Relaxed structures: CaSnO3

In CaSnO3, one Ca atom in 8 was replaced by Cu, Y or Lu. All runs used one cell of 40 atoms, in which the atoms and the lattice relaxed.

Cu substituting for Ca in CaSnO3 (R-3), 1 in 8, spin-polarized, relaxed in r2SCAN:
{"group": "R3", "cell": {"a": 10.952, "c": 15.178}, "sites": [["Ca", "3a", 0, 0, 0.1354], ["Ca", "9b", 0.1673, 0.8319, 0.1942], ["Ca", "9b", 0.172, 0.3443, 0.4712], ["Cu", "3a", 0, 0, 0.8692], ["O", "9b", 0.0095, 0.8135, 0.0774], ["O", "9b", 0.0129, 0.3172, 0.0732], ["O", "9b", 0.0263, 0.868, 0.7473], ["O", "9b", 0.0269, 0.6801, 0.5909], ["O", "9b", 0.0272, 0.1777, 0.592], ["O", "9b", 0.1591, 0.0201, 0.2548], ["O", "9b", 0.1632, 0.4887, 0.5903], ["O", "9b", 0.176, 0.1536, 0.4075], ["Sn", "3a", 0, 0, 0.345], ["Sn", "3a", 0, 0, 0.6588], ["Sn", "9b", 0.0012, 0.5035, 0.6525], ["Sn", "9b", 0.1668, 0.3351, 0.6793]]}

Cu substituting for Ca in CaSnO3 (R-3), 1 in 8, spin-polarized, relaxed in PBEsol (doubtful: this method may have relaxed the cell to another structure than the given one):
{"group": "R3", "cell": {"a": 10.947, "c": 15.289}, "sites": [["Ca", "3a", 0, 0, 0.1377], ["Ca", "9b", 0.1666, 0.83, 0.1941], ["Ca", "9b", 0.1731, 0.3479, 0.471], ["Cu", "3a", 0, 0, 0.8977], ["O", "9b", 0.0101, 0.816, 0.0766], ["O", "9b", 0.0121, 0.3168, 0.0735], ["O", "9b", 0.022, 0.8622, 0.7414], ["O", "9b", 0.0283, 0.6777, 0.5886], ["O", "9b", 0.0284, 0.1796, 0.5889], ["O", "9b", 0.158, 0.0175, 0.2556], ["O", "9b", 0.163, 0.4892, 0.5903], ["O", "9b", 0.1763, 0.1552, 0.4084], ["Sn", "3a", 0, 0, 0.3462], ["Sn", "3a", 0, 0, 0.6576], ["Sn", "9b", 0.1643, 0.8302, 0.9871], ["Sn", "9b", 0.167, 0.8325, 0.6781]]}

Cu substituting for Ca in CaSnO3 (R-3), 1 in 8, spin-polarized, relaxed in r2SCAN+rVV10:
{"group": "R3", "cell": {"a": 10.931, "c": 15.08}, "sites": [["Ca", "3a", 0, 0, 0.1348], ["Ca", "9b", 0.1675, 0.8322, 0.1943], ["Ca", "9b", 0.172, 0.3441, 0.4711], ["Cu", "3a", 0, 0, 0.8664], ["O", "9b", 0.0096, 0.8132, 0.0779], ["O", "9b", 0.0133, 0.3177, 0.0736], ["O", "9b", 0.0268, 0.6806, 0.5908], ["O", "9b", 0.027, 0.8692, 0.7484], ["O", "9b", 0.0272, 0.1777, 0.5918], ["O", "9b", 0.1591, 0.0204, 0.2542], ["O", "9b", 0.1634, 0.4887, 0.5902], ["O", "9b", 0.176, 0.1538, 0.4077], ["Sn", "3a", 0, 0, 0.3451], ["Sn", "3a", 0, 0, 0.6584], ["Sn", "9b", 0.0014, 0.5037, 0.652], ["Sn", "9b", 0.1666, 0.3352, 0.6797]]}

Y substituting for Ca in CaSnO3 (R-3), 1 in 8, relaxed in r2SCAN:
{"group": "R3", "cell": {"a": 11.087, "c": 15.211}, "sites": [["Ca", "3a", 0, 0, 0.1371], ["Ca", "9b", 0.0019, 0.5013, 0.8627], ["Ca", "9b", 0.006, 0.5025, 0.1364], ["O", "9b", 0.01, 0.3153, 0.0747], ["O", "9b", 0.0109, 0.8161, 0.0765], ["O", "9b", 0.0158, 0.8625, 0.7457], ["O", "9b", 0.0276, 0.6785, 0.5911], ["O", "9b", 0.0279, 0.1794, 0.5914], ["O", "9b", 0.156, 0.4798, 0.5893], ["O", "9b", 0.157, 0.0182, 0.2565], ["O", "9b", 0.1769, 0.1472, 0.41], ["Sn", "3a", 0, 0, 0.3457], ["Sn", "3a", 0, 0, 0.6508], ["Sn", "9b", 0.0004, 0.5014, 0.3477], ["Sn", "9b", 0.1662, 0.8325, 0.9867], ["Y", "3a", 0, 0, 0.8606]]}

Y substituting for Ca in CaSnO3 (R-3), 1 in 8, relaxed in PBEsol:
{"group": "R3", "cell": {"a": 11.087, "c": 15.141}, "sites": [["Ca", "3a", 0, 0, 0.137], ["Ca", "9b", 0.0018, 0.5011, 0.8628], ["Ca", "9b", 0.0057, 0.5025, 0.1363], ["O", "9b", 0.0106, 0.3162, 0.0753], ["O", "9b", 0.0114, 0.8167, 0.0772], ["O", "9b", 0.0153, 0.8624, 0.7465], ["O", "9b", 0.0274, 0.6791, 0.5903], ["O", "9b", 0.0278, 0.1798, 0.5907], ["O", "9b", 0.1564, 0.0175, 0.2558], ["O", "9b", 0.1566, 0.48, 0.5885], ["O", "9b", 0.1774, 0.1481, 0.4107], ["Sn", "3a", 0, 0, 0.3462], ["Sn", "3a", 0, 0, 0.6505], ["Sn", "9b", 0.0003, 0.5013, 0.3481], ["Sn", "9b", 0.1662, 0.8324, 0.9863], ["Y", "3a", 0, 0, 0.8606]]}

Y substituting for Ca in CaSnO3 (R-3), 1 in 8, relaxed in r2SCAN+rVV10:
{"group": "R3", "cell": {"a": 11.065, "c": 15.132}, "sites": [["Ca", "3a", 0, 0, 0.137], ["Ca", "9b", 0.002, 0.5014, 0.8628], ["Ca", "9b", 0.006, 0.5024, 0.1363], ["O", "9b", 0.0102, 0.3153, 0.075], ["O", "9b", 0.011, 0.8162, 0.0767], ["O", "9b", 0.0156, 0.8624, 0.7459], ["O", "9b", 0.0278, 0.1796, 0.5912], ["O", "9b", 0.0278, 0.6786, 0.5907], ["O", "9b", 0.1558, 0.4794, 0.589], ["O", "9b", 0.1568, 0.0182, 0.2562], ["O", "9b", 0.177, 0.1472, 0.4103], ["Sn", "3a", 0, 0, 0.346], ["Sn", "3a", 0, 0, 0.6503], ["Sn", "9b", 0.0004, 0.5014, 0.348], ["Sn", "9b", 0.1663, 0.8326, 0.9865], ["Y", "3a", 0, 0, 0.8608]]}

Lu substituting for Ca in CaSnO3 (R-3), 1 in 8, relaxed in r2SCAN:
{"group": "R3", "cell": {"a": 11.075, "c": 15.168}, "sites": [["Ca", "3a", 0, 0, 0.1361], ["Ca", "9b", 0.0018, 0.5011, 0.8624], ["Ca", "9b", 0.0045, 0.5021, 0.1365], ["Lu", "3a", 0, 0, 0.8597], ["O", "9b", 0.0106, 0.3156, 0.0742], ["O", "9b", 0.0109, 0.8152, 0.077], ["O", "9b", 0.0176, 0.8646, 0.7473], ["O", "9b", 0.027, 0.6793, 0.5914], ["O", "9b", 0.028, 0.1799, 0.5917], ["O", "9b", 0.1575, 0.0191, 0.2557], ["O", "9b", 0.16, 0.484, 0.5892], ["O", "9b", 0.1768, 0.1478, 0.4096], ["Sn", "3a", 0, 0, 0.3454], ["Sn", "3a", 0, 0, 0.6512], ["Sn", "9b", 0.0001, 0.5012, 0.348], ["Sn", "9b", 0.0003, 0.5012, 0.6528]]}

Lu substituting for Ca in CaSnO3 (R-3), 1 in 8, relaxed in PBEsol:
{"group": "R3", "cell": {"a": 11.075, "c": 15.105}, "sites": [["Ca", "3a", 0, 0, 0.1361], ["Ca", "9b", 0.0017, 0.5009, 0.8625], ["Ca", "9b", 0.0042, 0.5021, 0.1364], ["Lu", "3a", 0, 0, 0.8598], ["O", "9b", 0.0111, 0.3166, 0.0749], ["O", "9b", 0.0114, 0.8159, 0.0778], ["O", "9b", 0.0168, 0.8643, 0.7479], ["O", "9b", 0.0268, 0.6799, 0.5907], ["O", "9b", 0.0278, 0.1802, 0.5909], ["O", "9b", 0.157, 0.0184, 0.255], ["O", "9b", 0.1604, 0.4839, 0.5885], ["O", "9b", 0.1773, 0.1487, 0.4103], ["Sn", "3a", 0, 0, 0.3459], ["Sn", "3a", 0, 0, 0.6508], ["Sn", "9b", 0.0001, 0.5011, 0.3484], ["Sn", "9b", 0.0002, 0.5013, 0.6524]]}

Lu substituting for Ca in CaSnO3 (R-3), 1 in 8, relaxed in r2SCAN+rVV10:
{"group": "R3", "cell": {"a": 11.052, "c": 15.089}, "sites": [["Ca", "3a", 0, 0, 0.136], ["Ca", "9b", 0.0018, 0.5011, 0.8625], ["Ca", "9b", 0.0044, 0.502, 0.1364], ["Lu", "3a", 0, 0, 0.8598], ["O", "9b", 0.0108, 0.3157, 0.0745], ["O", "9b", 0.011, 0.8153, 0.0773], ["O", "9b", 0.0174, 0.8645, 0.7475], ["O", "9b", 0.0272, 0.6795, 0.5911], ["O", "9b", 0.0279, 0.1802, 0.5915], ["O", "9b", 0.1574, 0.0191, 0.2554], ["O", "9b", 0.16, 0.4838, 0.589], ["O", "9b", 0.1769, 0.148, 0.4098], ["Sn", "3a", 0, 0, 0.3457], ["Sn", "3a", 0, 0, 0.6508], ["Sn", "9b", 0.0001, 0.5011, 0.3483], ["Sn", "9b", 0.0003, 0.5012, 0.6525]]}
